Computed properties of Cr3AlO4Cl4 (Amm2)

The starting structure is that of CrOCl (Pmmn), with 1/4 of the Cr replaced by Al in one ordered arrangement.

How was it computed?
VASP relaxed the cell in rev-vdW-DF2, with PBE PAW potentials (O, Al, Cl, Cr_pv), a 520 eV cutoff, Gaussian smearing of 0.02 eV. That geometry also served for r2SCAN (VASP).

Computing times, on virtual CPUs of a shared server
Method | k-points | One run
rev-vdW-DF2 (VASP) | 7×5×5 | 5.1 min on 6 CPUs
r2SCAN (VASP) | 7×5×5 | 7.2 min on 8 CPUs
One run is the wall time to compute the 12-atom cell from scratch, at fixed geometry with those k-points, plus any analysis of its bands, orbitals and charges, which differs between methods.

The spins were started parallel, and another order may lie lower.

Where are the atoms?
{"space_group": "Amm2 (No. 38)", "abc_angstrom": [3.813, 6.353, 15.427], "angles": [90, 90, 90], "sites": [["O", "2a", 0, 0, 0.7768], ["O", "4e", 0.5, 0.2438, 0.2252], ["O", "2a", 0, 0, 0.2781], ["Al", "2b", 0.5, 0, 0.3014], ["Cl", "4e", 0.5, 0.2456, 0.413], ["Cl", "2a", 0, 0, 0.0853], ["Cl", "2a", 0, 0, 0.5858], ["Cr", "4d", 0, 0.2497, 0.195], ["Cr", "2b", 0.5, 0, 0.8063]]}

What does the calculation predict?
Property | Method and value
Band gap (eV) | rev-vdW-DF2 gives 0.84, r2SCAN gives 1.68
Formation energy (eV/atom) | rev-vdW-DF2 gives −1.932
Spin moment per atom (μB) | rev-vdW-DF2 gives 0.75, r2SCAN gives 0.75
Volume per atom (Å³) | rev-vdW-DF2 gives 15.57
Harmonic-mean electron mass (m_e) | rev-vdW-DF2 gives 1.577
Harmonic-mean hole mass (m_e) | rev-vdW-DF2 gives 1.00

In rev-vdW-DF2 the valence edge is mainly Cr d; the conduction edge is mainly Cr d.